Crystal record: SnZnTe2 (R-3m)

The starting structure is that of InTe (Fm-3m), with In replaced by equal parts of Zn and Sn in one ordered arrangement.

PBEsol: plane-wave DFT (GPAW), gave the structure
MACE-MPA-0: machine-learned potential, relaxed for itself

Computing times, on virtual CPUs of a shared server
Method | k-points | One run
PBEsol (GPAW) | 10×10×10 | 3.5 min on 2 CPUs
SCAN (VASP) | 10×10×10 | not given
MACE-MPA-0 | n/a | under 1 s on 1 CPU
One run is the wall time to compute the 4-atom cell from scratch, at fixed geometry with those k-points, plus any analysis of its bands, orbitals and charges, which differs between methods.

A machine-learned potential finds that this structure, once disturbed, distorts and gains at least 97 meV per atom. The density of states is a broadened average over interpolated bands, and can be 20% or more from the value at the Fermi level itself. The Fermi velocity is from interpolated bands, which at times puts it 10 to 20% too low.

The crystal is trigonal (R-3m). Its primitive cell in extended XYZ format, in Å:
4
Lattice="2.0963 3.6309 0 -2.0963 3.6309 0 0 -2.4206 6.9091" pbc="T T T"
Zn 0 2.421 3.455
Sn 0 0 0
Te 0 4.841 1.92
Te 0 0 4.99

Property | PBEsol | MACE-MPA-0
Formation energy (eV/atom) | −0.212 | −0.256
Volume per atom (Å³) | 26.29 | 28.00
Bulk modulus (GPa) | n/a | 46
Density of states at E_F (states/eV per atom) | 0.32 | n/a
Shear modulus (GPa) | n/a | 16
Debye temperature from elasticity (K) | n/a | 172
Highest phonon at Γ (cm⁻¹) | n/a | 125
Mean Fermi velocity (10⁵ m/s) | 7.9 | n/a

It has no band gap in PBEsol.

At 0 K, local-orbital RPBE in the program SIESTA finds a vibration that is very soft or unstable.